Relaxed structures: Ti2NbTa2C5

One point defect at a time was put into Ti2NbTa2C5: Nb-on-Ti antisite (site 1 of 2); Ti vacancy (site 2 of 2); Ti-on-Ta antisite (site 1 of 2). The perfect cell has 30 atoms. Its lattice was held, and the atoms relaxed.

Ti2NbTa2C5 (Cm), relaxed in PBE:
{"group": "Cm", "cell": {"a": 10.377, "b": 3.131, "c": 7.666, "beta": 119.56}, "sites": [["C", "2a", 0.098, 0.5, 0.8994], ["C", "2a", 0.2009, 0, 0.2991], ["C", "2a", 0.3026, 0.5, 0.7018], ["C", "2a", 0.4005, 0, 0.0975], ["C", "2a", 0.4979, 0.5, 0.5023], ["Nb", "2a", 0.1009, 0.5, 0.3983], ["Ta", "2a", 0.1995, 0, 0.799], ["Ta", "2a", 0.2999, 0.5, 0.2022], ["Ti", "2a", 0.4009, 0, 0.6037], ["Ti", "2a", 0.4988, 0.5, 0.9965]]}

A neutral Nb-on-Ti antisite (site 1 of 2) in Ti2NbTa2C5 (Cm), 30-atom cell, relaxed in PBE:
30
Lattice="5.1884 -4.6967 -0.0032 -5.1884 -4.6967 0.0032 3.7776 0 -6.6707" pbc="T T T"
C 2.362 -7.811 -6.012
C 2.376 -4.697 -6.021
C 2.362 -1.582 -6.012
Ta 0.947 -6.267 -5.314
Ta 6.119 -4.697 -5.315
Ta 0.947 -3.127 -5.314
C 4.731 -6.263 -4.678
C 4.731 -3.13 -4.678
C -0.441 -4.697 -4.647
Nb 3.322 -7.825 -4.007
Nb 3.322 -4.697 -4.007
Nb 3.322 -1.568 -4.007
C 1.858 -6.263 -3.319
C 7.045 -4.697 -3.323
C 1.858 -3.131 -3.319
Ti 0.468 -7.822 -2.653
Ti 0.468 -1.572 -2.653
Ti 0.465 -4.697 -2.646
C -0.918 -6.264 -1.987
C 4.26 -4.697 -2.016
C -0.918 -3.13 -1.987
Ta 2.818 -6.27 -1.345
Ta -2.354 -4.697 -1.347
Ta 2.818 -3.124 -1.345
C 1.407 -7.811 -0.68
C 1.397 -4.697 -0.669
C 1.407 -1.582 -0.68
Ti 0.001 -6.253 -0.025
Nb 5.192 -4.697 -0.029
Ti 0.001 -3.14 -0.025

A neutral Ti vacancy (site 2 of 2) in Ti2NbTa2C5 (Cm), 30-atom cell, relaxed in PBE:
29
Lattice="5.1884 -4.6967 -0.0032 -5.1884 -4.6967 0.0032 3.7776 0 -6.6707" pbc="T T T"
C 2.379 -7.834 -6.016
C 2.387 -4.697 -6.025
C 2.379 -1.559 -6.016
Ta 0.958 -6.251 -5.301
Ta 6.145 -4.697 -5.283
Ta 0.958 -3.142 -5.301
C 4.744 -6.269 -4.657
C -0.464 -4.697 -4.745
C 4.744 -3.124 -4.657
Nb 3.395 -7.865 -3.994
Nb 3.284 -4.697 -3.988
Nb 3.395 -1.528 -3.994
C 1.903 -6.295 -3.347
C -3.308 -4.697 -3.311
C 1.903 -3.099 -3.347
Ti 0.469 -7.792 -2.646
Ti 0.469 -1.601 -2.646
C -0.973 -6.306 -1.973
C 4.244 -4.697 -1.994
C -0.973 -3.088 -1.973
Ta 2.75 -6.226 -1.351
Ta -2.313 -4.697 -1.362
Ta 2.75 -3.167 -1.351
C 1.385 -7.821 -0.686
C 1.385 -1.572 -0.686
C 1.416 -4.697 -0.607
Ti 5.163 -4.697 -0.068
Ti -0.022 -6.257 -0.043
Ti -0.022 -3.137 -0.043

A neutral Ti-on-Ta antisite (site 1 of 2) in Ti2NbTa2C5 (Cm), 30-atom cell, relaxed in PBE:
30
Lattice="5.1884 -4.6967 -0.0032 -5.1884 -4.6967 0.0032 3.7776 0 -6.6707" pbc="T T T"
C 2.367 -7.837 -6.013
C 2.379 -4.697 -6.021
C 2.367 -1.557 -6.013
Ta 0.934 -6.278 -5.32
Ti 6.125 -4.697 -5.326
Ta 0.934 -3.116 -5.32
C 4.739 -6.25 -4.682
C -0.458 -4.697 -4.673
C 4.739 -3.143 -4.682
Nb 3.303 -7.836 -4.016
Nb 3.332 -4.697 -4.027
Nb 3.303 -1.557 -4.016
C 1.859 -6.262 -3.32
C 7.045 -4.697 -3.335
C 1.859 -3.131 -3.32
Ti 0.472 -7.836 -2.652
Ti 0.47 -4.697 -2.652
Ti 0.472 -1.557 -2.652
C -0.923 -6.261 -1.988
C 4.268 -4.697 -1.992
C -0.923 -3.132 -1.988
Ta 2.83 -6.255 -1.332
Ta -2.356 -4.697 -1.33
Ta 2.83 -3.139 -1.332
C 1.397 -7.827 -0.671
C 1.405 -4.697 -0.662
C 1.397 -1.566 -0.671
Ti 0.013 -6.254 -0.02
Ti 5.178 -4.697 -0.014
Ti 0.013 -3.139 -0.02
